Triclinic La2YIn3Se4S2 from first principles

This crystal was derived from La2YIn3Te6 (C2/m) by replacing Te by S, then replacing 66.7% of the S by Se in an ordered pattern.

VASP relaxed the cell in HSE06, with PBE PAW potentials (S, Se, Y_sv, In_d, La), a 450 eV cutoff, Gaussian smearing of 0.02 eV, 25% exact exchange screened at 0.2 1/Å, and energies, forces and stresses corrected to twice the k-points along each axis by r2SCAN's change. A copy was also relaxed with r2SCAN (VASP) and the machine-learned potential SevenNet-l3i5.

Computing times, on virtual CPUs of a shared Intel Xeon server
Method | k-points | One run
HSE06 (VASP) | 2×2×2 | 9.3 min on 16 CPUs
r2SCAN (VASP) | 4×4×3 | 4.1 min on 16 CPUs
sX-LDA (VASP) | 2×2×2 | 8.3 min on 16 CPUs
SevenNet-l3i5 | n/a | under 1 s on 1 CPU
One run is the wall time to compute the 12-atom cell from scratch, at fixed geometry with those k-points, plus any analysis of its bands, orbitals and charges, which differs between methods. Semilocal runs correct the energies, forces and stresses of HSE06 (VASP) for a coarse k-mesh, and a single run's time leaves them out.

The formation energy's elemental references include the S8 molecule. The HSE06 k-mesh is coarse, which can put its gap about 0.05 eV off.

Property | HSE06 | r2SCAN | SevenNet-l3i5
Band gap (eV) | 1.78 | 1.46 | n/a
Formation energy (eV/atom) | −1.526 | −1.576 | −1.354
Volume per atom (Å³) | 29.87 | 29.86 | 30.65
Harmonic-mean electron mass (m_e) | n/a | 1.136 | n/a
Harmonic-mean hole mass (m_e) | n/a | 0.35 | n/a

In HSE06 the gap is indirect; the valence edge is mainly Se p, In s and S p. PBEsol in the program VASP disagrees on the band gap, giving 0.90 eV.

{"space_group": "P-1 (No. 2)", "abc_angstrom": [7.344, 7.368, 8.01], "angles": [72.43, 81.63, 60.19], "sites": [["Y", "1a", 0, 0, 0], ["In", "1g", 0, 0.5, 0.5], ["In", "2i", 0.6619, 0.1622, 0.4847], ["Se", "2i", 0.9903, 0.2533, 0.22], ["S", "2i", 0.313, 0.0665, 0.8114], ["Se", "2i", 0.3238, 0.6062, 0.2168], ["La", "2i", 0.3384, 0.322, 0.0035]]}